Relaxed structures: CoCO3

One point defect at a time was put into CoCO3: C vacancy; O vacancy. The perfect cell has 40 atoms. Its lattice was held, and the atoms relaxed.

A neutral C vacancy in CoCO3 (R-3c), 40-atom cell, spin-polarized, relaxed in PBE:
{"group": "R3", "cell": {"a": 9.372, "c": 15.059}, "sites": [["C", "3a", 0, 0, 0.259], ["C", "9b", 0.0012, 0.4917, 0.7522], ["C", "9b", 0.1622, 0.3355, 0.5821], ["Co", "3a", 0, 0, 0.5057], ["Co", "3a", 0, 0, 0.9967], ["Co", "9b", 0.023, 0.528, 0.4852], ["Co", "9b", 0.1546, 0.8194, 0.3378], ["O", "9b", 0.001, 0.3537, 0.7513], ["O", "9b", 0.0104, 0.1434, 0.2586], ["O", "9b", 0.0253, 0.1967, 0.584], ["O", "9b", 0.0353, 0.6982, 0.5812], ["O", "9b", 0.0363, 0.8426, 0.0859], ["O", "9b", 0.1616, 0.6727, 0.4113], ["O", "9b", 0.1624, 0.4741, 0.5811], ["O", "9b", 0.1761, 0.7052, 0.0854]]}

A neutral O vacancy in CoCO3 (R-3c), 40-atom cell, spin-polarized, relaxed in PBE:
39
Lattice="-5.0197 4.6859 -2.7054 -5.0197 -4.6859 -2.7054 -5.0197 0 5.4108" pbc="T T T"
O -8.771 -0.64 -3.825
Co -12.551 0.002 -2.694
C -8.774 0.011 -2.7
Co -5.047 -0.013 -2.674
O -8.759 1.317 -2.719
O -6.295 -1.688 -2.473
O -6.295 2.969 -2.422
O -8.801 -0.593 -1.574
O -6.285 -3.638 -1.369
Co -9.887 -2.268 -1.357
Co -9.999 2.307 -1.352
C -6.275 -2.334 -1.348
O -6.255 1.039 -1.253
C -6.268 2.332 -1.292
O -3.743 -0.647 -1.108
O -11.304 0.634 -1.129
O -6.233 -1.705 -0.221
O -6.257 2.992 -0.171
O -11.284 -1.32 -0.03
C -11.287 -0.02 -0.014
C -3.757 0.004 0.008
O -3.751 1.305 -0.006
O -8.785 -2.979 0.222
O -8.706 1.676 0.284
Co -7.25 0.144 0.428
O -3.78 -0.625 1.139
O -11.281 0.621 1.112
Co -12.537 2.322 1.343
C -8.818 -2.34 1.357
O -8.852 -1.054 1.368
C -8.811 2.352 1.38
O -8.846 3.647 1.351
C -6.476 -0.094 2.412
O -8.823 -3.016 2.464
O -8.86 1.725 2.513
O -6.275 -1.376 2.611
O -6.393 0.65 3.459
Co -7.532 2.349 4.008
Co -5.046 -0.01 5.395
